Computed properties of V2MoZn (P4/nmm)

This crystal was built from V2MoAu (P4/nmm) by replacing Au by Zn.

How was it computed?
Structure relaxed by r2SCAN in a DFT program. Relaxed separately: PBEsol.

Computing times, on virtual CPUs of a shared AMD EPYC server
Method | k-points | One run
r2SCAN | 13×13×3 | 70 s on 1 CPU
PBEsol | 13×13×3 | 46 s on 1 CPU
r2SCAN+D3(BJ) | 13×13×3 | 67 s on 1 CPU
One run is the wall time to compute the 8-atom cell from scratch, at fixed geometry with those k-points, plus any analysis of its bands, orbitals and charges, which differs between methods.

r2SCAN tends to overstate a metal's moments. Bulk V2MoZn was computed with parallel spins. At its relaxed geometry under PBEsol, one antiparallel start ends within 15 meV per magnetic atom, so the true order is left open. That test may not hold for r2SCAN, which finds much larger moments.

Where are the atoms?
The crystal is tetragonal (P4/nmm). Its primitive cell in JSON:
{"lattice_angstrom": [[3.0827, 0.0, 0.0], [0.0, 3.0827, 0.0], [0.0, 0.0, 12.0069]], "species": ["V", "V", "V", "V", "Mo", "Mo", "Zn", "Zn"], "fractional": [[0.5, 0.0, 0.0636], [0.0, 0.5, 0.9364], [0.5, 0.0, 0.3048], [0.0, 0.5, 0.6952], [0.5, 0.0, 0.8115], [0.0, 0.5, 0.1885], [0.5, 0.0, 0.5621], [0.0, 0.5, 0.4379]]}

What does the calculation predict?
Property | Method and value
Formation energy (eV/atom) | r2SCAN gives −0.042, PBEsol gives −0.008
Spin moment per atom (μB) | r2SCAN gives 0.26, PBEsol gives 0.19
Volume per atom (Å³) | r2SCAN gives 14.26, PBEsol gives 13.88
Bulk modulus (GPa) | PBEsol gives 173

It has no band gap in r2SCAN, and the states at the Fermi level are mainly V d. The hybrid HSE06 in a DFT program has no result, as its electronic state failed the program's own checks. The hybrid HSE12 in a DFT program has no result, as its electronic state failed the program's own checks.

What is known of its stability?
At 0 K, PBEsol finds no imaginary vibration at the zone centre.